Crystal record: La4Ni3O10 (I4/mmm)

The starting structure is Materials Project mp-19298.

VASP relaxed the atoms and the lattice in PBE+U, with PBE PAW potentials (O, Ni_pv, La), a 520 eV cutoff, Gaussian smearing of 0.05 eV, U = 6.2 eV on Ni d and 6×6×6 k-points along the computed cell's own vectors. r2SCAN was run once at that geometry, with no U, from the same starting spins. The spins are collinear and spin–orbit coupling is left out, so no moment has an orbital part. An atom's moment is the part within a sphere round it, so the atoms' moments needn't add up to the cell's. In a test, such moments on V to Ni lay typically 0.2 to 0.4 μB from measured ordered moments. In a test, a search of spin orders like the one below ended with antiparallel spins for three in four known antiferromagnets, and with parallel ones for seven in eight ferromagnets.

Computing times, on virtual CPUs of a shared Intel Xeon server
Method | k-points | Work | Runs | Total CPU time
PBE+U (VASP) | 6×6×6 | 1 cell of 17 atoms, relaxed | 10 | 12 h
r2SCAN (VASP) | 6×6×6 | 1 cell of 17 atoms, fixed geometry | 1 | 1.9 h
A total includes any relaxation, mostly from another method's geometry, and further runs for band edges, spin states, other properties or references, whose cells and meshes can differ.

A machine-learned potential finds that the relaxed structure, once disturbed, distorts and gains about 8 meV per atom or more. In a metal, r2SCAN tends to overstate moments. The PBE+U formation energy is against the pure elements, each relaxed by the same method but with no U on Ni. It includes the fitted corrections of Wang et al. (2021) that the Materials Project uses: −0.687 eV for each O and −2.541 eV for each Ni. In a test on known compounds, such values lay typically 0.05 eV per atom from measured enthalpies, and over 0.18 in one case of ten. It doesn't show whether the crystal is stable against other compounds.

The crystal is tetragonal, I4/mmm (No. 139), with a = 3.876 Å, c = 28.003 Å. These and the sites are of the conventional cell, and the computed one has 17 atoms.

Element | Site | Position | Spin moment in PBE+U (μB) | Spin moment in r2SCAN (μB)
O | 4e | 0, 0, 0.2172 | 0.02 | 0.06
O | 8g | 0, 1/2, 0.1399 | −0.05 | 0.01
O | 4e | 0, 0, 0.0690 | −0.08 | 0.01
O | 4c | 0, 1/2, 0 | −0.07 | 0.01
Ni | 4e | 0, 0, 0.1403 | 1.56 | 1.33
Ni | 2a | 0, 0, 0 | 1.41 | 1.12
La | 4e | 0, 0, 0.3015 | 0.01 | 0.00
La | 4e | 0, 0, 0.4332 | 0.00 | 0.00

Property | Method and value
Net spin moment of the 17-atom cell | PBE+U gives 4.00 μB, r2SCAN gives 4.00 μB
Formation energy | PBE+U gives −2.717 eV/atom
Volume | PBE+U gives 12.38 Å³ per atom

In PBE+U the state given has parallel spins, and no gap or one of under 0.1 eV. Its spins started with sizes of 3 μB on Ni. The crystal was first relaxed from a start with parallel spins, and two other patterns of signs were then tried at that geometry. The first state is the one given. The nearest other had antiparallel spins that don't cancel, with a net moment of 1.08 μB for this cell, and lay 36 meV per atom of Ni above it. An order that wasn't tried may lie lower. The relaxation kept the symmetry of the atoms and their starting spins. Any distortions of under 0.02 Å were then averaged out.

The measured lattice constant a is 3.8432 Å at 301 K (Shi et al., 2025), while PBE+U gives 3.876 Å. The measured lattice constant c is 27.942 Å at 301 K (Shi et al., 2025), while PBE+U gives 28.003 Å.